Crystal record: BaCaNi (P21/m)

The starting structure is a calculated one from the Alexandria database (agm002051890).

How was it computed?
We optimised the atoms and lattice with plane-wave r2SCAN in our DFT code, keeping the symmetry. For comparison we relaxed it with PBEsol (our DFT code) and the machine-learned potential SevenNet-0.

Computing times, on virtual CPUs of a shared AMD EPYC server
Method | k-points | One run
r2SCAN (our DFT code) | 4×6×3 | 57 s on 1 CPU
r2SCAN (VASP) | 4×6×3 | not given
PBEsol (our DFT code) | 4×6×3 | 30 s on 1 CPU
r2SCAN+rVV10 (our DFT code) | 4×6×3 | 23 s on 1 CPU
HSE06 (VASP) | 2×3×2 | not given
SevenNet-0 | n/a | under 1 s on 1 CPU
PBEsol+DMFT (w2dynamics) | 8×6×4 | not given
One run is the wall time to compute the 6-atom cell from scratch, at fixed geometry with those k-points, plus any analysis of its bands, orbitals and charges, which differs between methods. DMFT's k-points and times are for primitive cells, which can have fewer atoms, and one run covers its bands and all the iterations of its loop.

The properties listed below are for a state with no moment on Ni.

Where are the atoms?
The crystal is monoclinic (P21/m). Its primitive cell in JSON:
{"lattice_angstrom": [[6.1267, 0.0, -0.0158], [0.0, 4.193, 0.0], [-1.4768, 0.0, 8.2535]], "species": ["Ca", "Ca", "Ni", "Ni", "Ba", "Ba"], "fractional": [[0.3198, 0.75, 0.8642], [0.6802, 0.25, 0.1358], [0.8996, 0.75, 0.9743], [0.1004, 0.25, 0.0257], [0.2062, 0.75, 0.3151], [0.7938, 0.25, 0.6849]]}

What does the calculation predict?
Property | Method and value
Formation energy (eV/atom) | r2SCAN gives −0.015, PBEsol gives −0.052, SevenNet-0 gives −0.130
Volume per atom (Å³) | r2SCAN gives 35.32, PBEsol gives 32.97, SevenNet-0 gives 34.44
Bulk modulus (GPa) | PBEsol gives 18
Shear modulus (GPa) | PBEsol gives 7
Debye temperature from elasticity (K) | PBEsol gives 142

It has no band gap in r2SCAN. GAM in the program VASP disagrees on the formation energy, giving 0.141 eV/atom. The hybrid r2SCANh+SOC in our DFT code has no result, as its electronic state failed the program's own checks. Dynamical mean-field theory (PBEsol+DMFT in w2dynamics; U = 8.5 eV and J = 0.93 eV on Ni d) describes the paramagnet at 600 K. Such results depend on U and J. The paramagnet is a Fermi liquid. It has a mass enhancement of 1.1 and no large unscreened d moment.

What is known of its stability?
At 0 K, r2SCAN finds no imaginary vibration at the zone centre, though local-orbital PBEsol in the program SIESTA finds almost no stiffness against one strain.